Relaxed structures: SmOBr

Superlattices of SmOBr and BiOBr were built with (100) interfaces. Each has n planes of Sm and then n of Bi, and n was varied. Each stands free: its atoms and lattice relaxed, so the two kinds of layer share one in-plane lattice. The two pure crystals are given unstrained, in the same structure.

SmOBr (P4/nmm), spin-polarized, relaxed in rev-vdW-DF2 (VASP):
{"group": "P4/nmm", "origin": 2, "cell": {"a": 3.961, "c": 7.633}, "sites": [["Br", "2c", 0.25, 0.25, 0.3546], ["O", "2a", 0.25, 0.75, 0], ["Sm", "2c", 0.25, 0.25, 0.8456]]}

SmOBr (P4/nmm), spin-polarized, relaxed in r2SCAN+D3(BJ) (VASP):
{"group": "P4/nmm", "origin": 2, "cell": {"a": 3.94, "c": 7.783}, "sites": [["Br", "2c", 0.25, 0.25, 0.3501], ["O", "2a", 0.25, 0.75, 0], ["Sm", "2c", 0.25, 0.25, 0.8479]]}

SmBiO2Br2 (P4mm), 1 + 1 superlattice, spin-polarized, relaxed in r2SCAN+D3(BJ) (VASP):
{"group": "P4mm", "cell": {"a": 3.939, "c": 7.824}, "sites": [["Bi", "1a", 0, 0, 0.1501], ["Br", "1a", 0, 0, 0.6565], ["Br", "1b", 0.5, 0.5, 0.3601], ["O", "2c", 0, 0.5, 0.9974], ["Sm", "1b", 0.5, 0.5, 0.8385]]}

BiOBr (P4/nmm), relaxed in rev-vdW-DF2 (VASP):
{"group": "P4/nmm", "origin": 2, "cell": {"a": 3.945, "c": 8.17}, "sites": [["Bi", "2c", 0.25, 0.25, 0.8457], ["Br", "2c", 0.25, 0.25, 0.3444], ["O", "2a", 0.25, 0.75, 0]]}
